Relaxed structures: LiSbO2

In LiSbO2, a fraction x of the Li atoms was replaced by Ag. Every composition used one cell of 8 atoms with 2 of these sites, and the atoms and the lattice relaxed.

LiSbO2 (P21/m), relaxed in PBEsol (VASP):
{"group": "P2_1/m", "cell": {"a": 5.084, "b": 4.036, "c": 6.146, "beta": 114.36}, "sites": [["Li", "2e", 0.403, 0.25, 0.0622], ["O", "2e", 0.3052, 0.75, 0.0516], ["O", "2e", 0.3835, 0.25, 0.3815], ["Sb", "2e", 0.2161, 0.75, 0.3296]]}

LiSbO2 (P21/m), relaxed in SOGGA (VASP):
{"group": "P2_1/m", "cell": {"a": 5.042, "b": 4.022, "c": 6.095, "beta": 114.38}, "sites": [["Li", "2e", 0.4002, 0.25, 0.0605], ["O", "2e", 0.3001, 0.75, 0.0481], ["O", "2e", 0.3822, 0.25, 0.3813], ["Sb", "2e", 0.2127, 0.75, 0.3297]]}

LiSbO2 (P21/m), relaxed in vdW-DF2 (SIESTA):
{"group": "P2_1/m", "cell": {"a": 5.422, "b": 4.248, "c": 6.107, "beta": 112.49}, "sites": [["Li", "2e", 0.3994, 0.25, 0.0531], ["O", "2e", 0.3002, 0.75, 0.0351], ["O", "2e", 0.3843, 0.25, 0.3783], ["Sb", "2e", 0.2263, 0.75, 0.3336]]}

LiAgSb2O4 (Pm), relaxed in SOGGA (VASP):
{"group": "Pm", "cell": {"a": 5.38, "b": 4.143, "c": 5.769, "beta": 113.01}, "sites": [["Ag", "1b", 0.8521, 0.5, 0.2665], ["Li", "1a", 0.0253, 0, 0.6515], ["O", "1a", 0.0343, 0, 0.3208], ["O", "1a", 0.627, 0, 0.6339], ["O", "1b", 0.0062, 0.5, 0.7259], ["O", "1b", 0.4268, 0.5, 0.382], ["Sb", "1a", 0.3653, 0, 0.259], ["Sb", "1b", 0.6632, 0.5, 0.7604]]}

LiAgSb2O4 (Pm), relaxed in r2SCAN (VASP):
{"group": "Pm", "cell": {"a": 5.725, "b": 4.139, "c": 5.816, "beta": 114.07}, "sites": [["Ag", "1b", 0.8617, 0.5, 0.2622], ["Li", "1a", 0.0155, 0, 0.6502], ["O", "1a", 0.0592, 0, 0.3418], ["O", "1a", 0.6309, 0, 0.6291], ["O", "1b", 0.4244, 0.5, 0.3862], ["O", "1b", 0.983, 0.5, 0.711], ["Sb", "1a", 0.3562, 0, 0.2652], ["Sb", "1b", 0.6691, 0.5, 0.7543]]}

LiAgSb2O4 (Pm), relaxed in vdW-DF2 (SIESTA):
{"group": "Pm", "cell": {"a": 5.633, "b": 4.389, "c": 6.174, "beta": 113.0}, "sites": [["Ag", "1b", 0.8676, 0.5, 0.2788], ["Li", "1a", 0.012, 0, 0.6443], ["O", "1a", 0.031, 0, 0.3325], ["O", "1a", 0.6285, 0, 0.6242], ["O", "1b", 0.0089, 0.5, 0.7366], ["O", "1b", 0.4382, 0.5, 0.3724], ["Sb", "1a", 0.3545, 0, 0.2639], ["Sb", "1b", 0.6593, 0.5, 0.7474]]}

AgSbO2 (P21/m), relaxed in r2SCAN (VASP):
{"group": "P2_1/m", "cell": {"a": 5.859, "b": 4.116, "c": 6.44, "beta": 116.43}, "sites": [["Ag", "2e", 0.3785, 0.75, 0.1363], ["O", "2e", 0.0198, 0.25, 0.4007], ["O", "2e", 0.2703, 0.25, 0.9234], ["Sb", "2e", 0.0655, 0.75, 0.3281]]}
